Computed properties of Ir2Ga2Ge (P-3m1)

This crystal was modelled from Co2Ga2Ge (P-3m1) by replacing Co by Ir.

Method
VASP relaxed the cell in r2SCAN, with PBE PAW potentials (Ga_d, Ge_d, Ir), a 500 eV cutoff, Gaussian smearing of 0.1 eV. That geometry also served for RPA@r2SCAN (VASP). A copy was also relaxed with PBEsol (GPAW) and the machine-learned potential MACE-MPA-0.

Computing times, on virtual CPUs of a shared Intel Xeon server
Method | k-points | One run
r2SCAN (VASP) | 11×11×8 | not given
r2SCAN (GPAW) | 11×11×8 | 2.8 min on 6 CPUs
PBEsol (GPAW) | 11×11×8 | 2.8 min on 2 CPUs
SCAN (GPAW) | 11×11×8 | 7.4 min on 2 CPUs
RPA@r2SCAN (VASP) | n/a | not given
MACE-MPA-0 | n/a | under 1 s on 1 CPU
One run is the wall time to compute the 5-atom cell from scratch, at fixed geometry with those k-points, plus any analysis of its bands, orbitals and charges, which differs between methods. The RPA's time for a cell covers about twenty starts of its program, on the primitive cell and several k-meshes, which count as one run.

The RPA's numerical error is about 5 meV per atom in a crystal with a clear gap and 15 in one without, or at times three times that, so it doesn't resolve smaller differences. The density of states is a broadened average over interpolated bands, and can be 20% or more from the value at the Fermi level itself.

Structure
data_Ir2Ga2Ge
_symmetry_space_group_name_H-M 'P-3m1'
_symmetry_Int_Tables_number 164
_cell_length_a 4.047
_cell_length_b 4.047
_cell_length_c 5.616
_cell_angle_alpha 90
_cell_angle_beta 90
_cell_angle_gamma 120
loop_
_atom_site_label
_atom_site_fract_x
_atom_site_fract_y
_atom_site_fract_z
Ir1 0.3333 0.6667 0.1695
Ga1 0.6667 0.3333 0.3782
Ge1 0 0 0

Stability
At 0 K, MACE-MPA-0 finds no imaginary vibration in a supercell of 40 atoms.

Properties
Formation energy (eV/atom): r2SCAN gives −0.349, PBEsol gives −0.328, RPA@r2SCAN gives −0.320, MACE-MPA-0 gives −0.348
Volume per atom (Å³): r2SCAN gives 15.93, PBEsol gives 15.78, MACE-MPA-0 gives 16.34
Bulk modulus (GPa): MACE-MPA-0 gives 172
Density of states at E_F (states/eV per atom): r2SCAN gives 0.35, PBEsol gives 0.49

It has no band gap in r2SCAN.